Zr4CSb2As (P-3m1)

The starting structure is a calculated one from the Open Quantum Materials Database.

Structure relaxed by r2SCAN in our DFT code. Also run on that structure: the hybrid HSE06 (our DFT code). Relaxed separately: PBEsol (our DFT code) and the machine-learned potential PET-OMAD-S.

Computing times, on virtual CPUs of a shared AMD EPYC server
Method | k-points | One run
r2SCAN (our DFT code) | 12×12×3 | 60 s on 1 CPU
r2SCAN (VASP) | 12×12×3 | not given
PBEsol (our DFT code) | 12×12×3 | 35 s on 1 CPU
HSE06 (our DFT code) | 11×11×3 | 39 s on 8 CPUs
HSE12s (our DFT code) | 11×11×3 | 44 s on 8 CPUs
PET-OMAD-S | n/a | under 1 s on 1 CPU
One run is the wall time to compute the 8-atom cell from scratch, at fixed geometry with those k-points, plus any analysis of its bands, orbitals and charges, which differs between methods.

The formation energy's elemental references include diamond-cubic C. HSE06 tends to make a metal's bands too wide and its moments too large, so a GGA is often nearer to measurement. The density of states is a broadened average over interpolated bands, and can be 20% or more from the value at the Fermi level itself.

Formation energy (eV/atom): r2SCAN gives −0.953, PBEsol gives −0.882, PET-OMAD-S gives −0.920
Volume per atom (Å³): r2SCAN gives 20.19, PBEsol gives 19.50, PET-OMAD-S gives 19.45
Bulk modulus (GPa): PBEsol gives 132, PET-OMAD-S gives 126
Density of states at E_F (states/eV per atom): r2SCAN gives 0.48, HSE06 gives 0.40, PBEsol gives 0.55
Shear modulus (GPa): PBEsol gives 48, PET-OMAD-S gives 65
Debye temperature from elasticity (K): PBEsol gives 317, PET-OMAD-S gives 364
Highest phonon at Γ (cm⁻¹): PBEsol gives 461, PET-OMAD-S gives 470

It has no band gap in r2SCAN, and the states at the Fermi level are mainly Zr d. It has none in HSE06 or HSE12s either.

At 0 K, PBEsol finds no imaginary vibration at the zone centre.

The crystal is trigonal (P-3m1). Its primitive cell in extended XYZ format, in Å:
8
Lattice="3.6947 0 0 -1.8473 3.1997 0 0 0 13.6615" pbc="T T T"
C 0 0 0
As 0 0 6.831
Zr 0 2.133 1.178
Zr 1.847 1.067 12.483
Zr 0 2.133 5.262
Zr 1.847 1.067 8.399
Sb 0 2.133 10.395
Sb 1.847 1.067 3.266